Relaxed structures: Ga2MoO6

In Ga2MoO6, every Ga atom was replaced by Al or In. Each began in the structure of Ga2MoO6, and the atoms and the lattice relaxed within its symmetry.

Ga2MoO6 (P42/mnm), relaxed in WC (Quantum ESPRESSO):
{"group": "P4_2/mnm", "cell": {"a": 4.593, "c": 8.873}, "sites": [["Ga", "4e", 0, 0, 0.1635], ["Mo", "2b", 0, 0, 0.5], ["O", "4g", 0.2019, 0.7981, 0], ["O", "8j", 0.196, 0.804, 0.3399]]}

Ga2MoO6 (P42/mnm), relaxed in r2SCAN (our DFT code):
{"group": "P4_2/mnm", "cell": {"a": 4.58, "c": 8.853}, "sites": [["Ga", "4e", 0, 0, 0.1636], ["Mo", "2b", 0, 0, 0.5], ["O", "4g", 0.2014, 0.7986, 0], ["O", "8j", 0.1958, 0.8042, 0.3393]]}

Al2MoO6 (P42/mnm), relaxed in WC (Quantum ESPRESSO):
{"group": "P4_2/mnm", "cell": {"a": 4.499, "c": 8.586}, "sites": [["Al", "4e", 0, 0, 0.1641], ["Mo", "2b", 0, 0, 0.5], ["O", "4g", 0.1955, 0.8045, 0], ["O", "8j", 0.1985, 0.8015, 0.3343]]}

In2MoO6 (P42/mnm), relaxed in WC (Quantum ESPRESSO):
{"group": "P4_2/mnm", "cell": {"a": 4.814, "c": 9.536}, "sites": [["In", "4e", 0, 0, 0.1645], ["Mo", "2b", 0, 0, 0.5], ["O", "4g", 0.2167, 0.7833, 0], ["O", "8j", 0.1886, 0.8114, 0.3505]]}

In2MoO6 (P42/mnm), relaxed in r2SCAN (our DFT code):
{"group": "P4_2/mnm", "cell": {"a": 4.815, "c": 9.548}, "sites": [["In", "4e", 0, 0, 0.1646], ["Mo", "2b", 0, 0, 0.5], ["O", "4g", 0.2172, 0.7828, 0], ["O", "8j", 0.1882, 0.8118, 0.3505]]}

In2MoO6 (P42/mnm), held on the lattice of Ga2MoO6, relaxed in PBE (our DFT code):
{"group": "P4_2/mnm", "cell": {"a": 4.643, "c": 8.942}, "sites": [["In", "4e", 0, 0, 0.1656], ["Mo", "2b", 0, 0, 0.5], ["O", "4g", 0.2176, 0.7824, 0], ["O", "8j", 0.1947, 0.8053, 0.3477]]}

In2MoO6 (P42/mnm), held on the lattice of Ga2MoO6, relaxed in WC (Quantum ESPRESSO):
{"group": "P4_2/mnm", "cell": {"a": 4.593, "c": 8.873}, "sites": [["In", "4e", 0, 0, 0.1658], ["Mo", "2b", 0, 0, 0.5], ["O", "4g", 0.2165, 0.7835, 0], ["O", "8j", 0.1955, 0.8045, 0.347]]}

In2MoO6 (P42/mnm), held on the lattice of Ga2MoO6, relaxed in r2SCAN (our DFT code):
{"group": "P4_2/mnm", "cell": {"a": 4.58, "c": 8.853}, "sites": [["In", "4e", 0, 0, 0.1657], ["Mo", "2b", 0, 0, 0.5], ["O", "4g", 0.2169, 0.7831, 0], ["O", "8j", 0.1952, 0.8048, 0.347]]}
